Crystal record: CrFeRh2 (I4/mmm)

This crystal was derived from CrFeRh2 (Pmmm; itself made from PtMn by substitution) by rearranging the Cr and Fe atoms into a pattern of space group I4/mmm.

How was it computed?
PBEsol: plane-wave DFT (GPAW), gave the structure
SevenNet-0: machine-learned potential, relaxed for itself
r2SCAN: meta-GGA DFT (our DFT code), at the PBEsol geometry

Computing times, on virtual CPUs of a shared Intel Xeon (Granite Rapids) server
Method | k-points | One run
PBEsol (GPAW) | 7×7×7 | 14 min on 8 CPUs
r2SCAN (our DFT code) | 7×7×7 | not given
SevenNet-0 | n/a | under 1 s on 1 CPU
One run is the wall time to compute the 16-atom cell from scratch, at fixed geometry with those k-points, plus any analysis of its bands, orbitals and charges, which differs between methods.

The density of states is a broadened average over interpolated bands, and can be 20% or more from the value at the Fermi level itself. The spins were started parallel, and another order may lie lower.

Where are the atoms?
{"space_group": "I4/mmm (No. 139)", "abc_angstrom": [7.522, 7.522, 7.191], "angles": [90, 90, 90], "sites": [["Cr", "8i", 0, 0.2638, 0], ["Fe", "8j", 0.2479, 0.5, 0], ["Rh", "8f", 0.25, 0.25, 0.25], ["Rh", "4e", 0, 0, 0.2353], ["Rh", "4d", 0, 0.5, 0.25]]}

What does the calculation predict?
Property | Method and value
Formation energy (eV/atom) | SevenNet-0 gives −0.082
Spin moment per atom (μB) | r2SCAN gives 1.32
Volume per atom (Å³) | SevenNet-0 gives 13.21
Bulk modulus (GPa) | SevenNet-0 gives 185
Density of states within 0.4 eV of E_F (states/eV per atom) | r2SCAN gives 1.09

What is known of its stability?
At 0 K, SevenNet-0 finds a vibration that is very soft or unstable. In PBEsol another ordering, of space group Pmmm, lies 8 meV/atom lower.